Relaxed structures: Hf3SSe5

The amount of As in Hf3SSe5 was varied, by putting it in place of one Se atom (site 4 of 5) in cells of 36 and 9 atoms. In each cell the atoms and the lattice relaxed.

As substituting for Se (site 4 of 5) in Hf3SSe5 (P3m1), 5% As, spin-polarized, relaxed in PBE+D3(BJ) (VASP):
{"group": "P3m1", "cell": {"a": 7.393, "c": 17.896}, "sites": [["As", "1a", 0, 0, 0.4237], ["Hf", "1b", "1/3", "2/3", 0.3332], ["Hf", "1b", "1/3", "2/3", 0.6667], ["Hf", "1b", "1/3", "2/3", 0.9945], ["Hf", "3d", 0.3293, 0.1646, 0.334], ["Hf", "3d", 0.3333, 0.1667, 0.9942], ["Hf", "3d", 0.3333, 0.1667, 0.6684], ["S", "1c", "2/3", "1/3", 0.9168], ["S", "3d", 0.1668, 0.3337, 0.917], ["Se", "1a", 0, 0, 0.0842], ["Se", "1a", 0, 0, 0.7573], ["Se", "1c", "2/3", "1/3", 0.2455], ["Se", "1c", "2/3", "1/3", 0.5798], ["Se", "3d", 0.0016, 0.5008, 0.422], ["Se", "3d", 0.0017, 0.5009, 0.7566], ["Se", "3d", 0.1653, 0.3306, 0.5788], ["Se", "3d", 0.1673, 0.3345, 0.2439], ["Se", "3d", 0.5002, 0.0004, 0.0844]]}

As substituting for Se (site 4 of 5) in Hf3SSe5 (P3m1), 20% As, spin-polarized, relaxed in PBE+D3(BJ) (VASP):
9
Lattice="3.643 0 0 -1.8215 3.1549 0 0 0 18.02" pbc="T T T"
Se 1.821 1.052 1.526
Se 0 0 4.371
Hf 0 2.103 5.997
As 1.821 1.052 7.731
Se 0 0 10.401
Hf 0 2.103 12.028
Se 1.821 1.052 13.638
S 0 0 16.5
Hf 0 2.103 17.908
